Crystal record: BaSrEuBi2 (P2/m)

BaSrEuBi2 was built from Sr3Bi2 (P-3m1) by replacing 66.7% of the Sr by Ba in an ordered pattern, then making a 1 + 1 superlattice of Ba and Eu (11-20) planes (on the ordered crystal's own axes).

VASP relaxed the cell in PBEsol, with PBE PAW potentials (Sr_sv, Ba_sv_GW, Eu, Bi_d), a 520 eV cutoff, Gaussian smearing of 0.1 eV. That geometry also served for r2SCAN+SOC (VASP).

Computing times, on virtual CPUs of a shared Intel Xeon server
Method | k-points | One run
PBEsol (VASP) | 5×4×3 | 12 min on 16 CPUs
r2SCAN+SOC (VASP) | 5×4×3 | 2.1 h on 16 CPUs
TASK (VASP) | 5×4×3 | 64 min on 8 CPUs
HSE03 (VASP) | 3×2×2 | 18 min on 16 CPUs
HSE06 (VASP) | 3×2×2 | 22 min on 16 CPUs
One run is the wall time to compute the 10-atom cell from scratch, at fixed geometry with those k-points, plus any analysis of its bands, orbitals and charges, which differs between methods.

PBEsol: Without U the 4f levels lie too near the Fermi level. r2SCAN+SOC: Without U the 4f levels lie too near the Fermi level; the spins' axis needn't be the easy one; such a functional's orbital moments tend to be too small, by 30 to 50% in metallic Fe and Co and several times over in CoO; the orbital moments and any gap depend on which of an open shell's states the run finds, which needn't be the lowest. The spins were started parallel, and another order may lie lower.

The crystal is monoclinic (P2/m). Its primitive cell in JSON:
{"lattice_angstrom": [[0.0, 0.0, 5.6775], [7.0916, -0.0329, 0.0], [-0.0448, 9.9177, 0.0]], "species": ["Sr", "Sr", "Eu", "Eu", "Ba", "Ba", "Bi", "Bi", "Bi", "Bi"], "fractional": [[0.0, 0.0, 0.0], [0.5, 0.0, 0.5], [0.0, 0.7039, 0.6649], [0.0, 0.2961, 0.3351], [0.5, 0.69, 0.1666], [0.5, 0.31, 0.8334], [0.0, 0.2184, 0.6563], [0.5, 0.2008, 0.1763], [0.0, 0.7816, 0.3437], [0.5, 0.7992, 0.8237]]}

Formation energy (eV/atom): PBEsol gives −0.874
Spin moment per atom (μB): PBEsol gives 1.39, r2SCAN+SOC gives 1.39
Volume per atom (Å³): PBEsol gives 39.93

It has no band gap in PBEsol, and the states at the Fermi level are mainly Eu f. The machine-learned potential PET-OMat-S disagrees on the volume per atom, giving 42.82 Å³.

At 0 K, the machine-learned potential PET-OMat-S finds no imaginary vibration in a supercell of 40 atoms.